Computed properties of BeHgC2N4 (C222)

BeHgC2N4 was modelled from BeCN2 (I-4m2) by replacing 50% of the Be by Mg in an ordered pattern, then replacing Mg by Hg.

VASP relaxed the cell in PBEsol, with PBE PAW potentials (Be, C, N, Hg), a 520 eV cutoff, Gaussian smearing of 0.1 eV. That geometry also served for the hybrid HSE06 (VASP). A copy was also relaxed with the machine-learned potential PET-OMAD-S and r2SCAN (VASP).

Computing times, on virtual CPUs of a shared AMD EPYC server
Method | k-points | One run
PBEsol (VASP) | 9×9×8 | 3.9 min on 1 CPU
r2SCAN (VASP) | 9×9×8 | 4.9 min on 2 CPUs
mTASK (VASP) | 9×9×8 | 7.5 min on 2 CPUs
HSE06 (VASP) | 8×8×8 | 29 min on 16 CPUs
DD-r2SCANH (VASP) | 5×5×4 | 5.2 min on 16 CPUs
HSE06+BSE (VASP) | 7×7×7 | 70 min on 16 CPUs
PET-OMAD-S | n/a | under 1 s on 1 CPU
One run is the wall time to compute the 8-atom cell from scratch, at fixed geometry with those k-points, plus any analysis of its bands, orbitals and charges, which differs between methods. HSE06 (VASP) takes its exact exchange from every second k-point along each axis. One run of DD-r2SCANH (VASP) leaves out the run for its permittivity. The time of a method with +BSE in its name includes its semilocal bands and screening, but not the run whose gap it borrows.

Spin-orbit coupling is left out of the properties listed below, though the crystal holds Hg. The formation energy's elemental references include diamond-cubic C.

The crystal is orthorhombic, C222 (No. 21), with a = 4.729 Å, b = 8.940 Å, c = 4.906 Å. Its sites are Hg 2a (0, 0, 0); Be 2c (0, 1/2, 1/2); C 4k (1/4, 1/4, 0.304); N 8l (0.293, 0.114, 0.302). Be has 4 N at 1.72 Å; Hg has 4 N at 2.27 Å.

Band gap (eV): PBEsol gives 1.58, HSE06 gives 2.80, r2SCAN gives 1.80
Formation energy (eV/atom): PBEsol gives −0.064, PET-OMAD-S gives −0.074, r2SCAN gives −0.105
Volume per atom (Å³): PBEsol gives 12.96, PET-OMAD-S gives 12.78, r2SCAN gives 13.11
Bulk modulus (GPa): PBEsol gives 84, PET-OMAD-S gives 85, r2SCAN gives 85
Harmonic-mean electron mass (m_e): r2SCAN gives 0.600
Harmonic-mean hole mass (m_e): r2SCAN gives 1.02

In PBEsol the gap is indirect; the valence edge is mainly N p; the conduction edge is mainly Hg s and N p. Excitons were added by the Bethe-Salpeter equation (HSE06+BSE, in VASP), on r2SCAN bands moved rigidly to the gap of HSE06. In tests, such excitons' binding energies lay 10 to 90% above those of published calculations. The ions are held still. In a polar crystal their screening weakens the real binding, at times severalfold if it is well under 1 eV. The equation's k-mesh and limited bands can put its refractive index 5% off, or 10% near the absorption edge. HSE06's gap is often 1 to 3 eV too narrow in a wide-gap crystal, and about 1 eV in a thin film, which puts the excitons too low by as much, and an index up to 15% too high. In HSE06+BSE, the lowest direct exciton's binding energy is 0.71 eV, the lowest bright exciton's energy is 3.03 eV and the mean refractive index at 589 nm is 2.40. The binding energy counts from the smallest direct gap, and that exciton is bright.

At 0 K, PBEsol finds no imaginary vibration at the zone centre.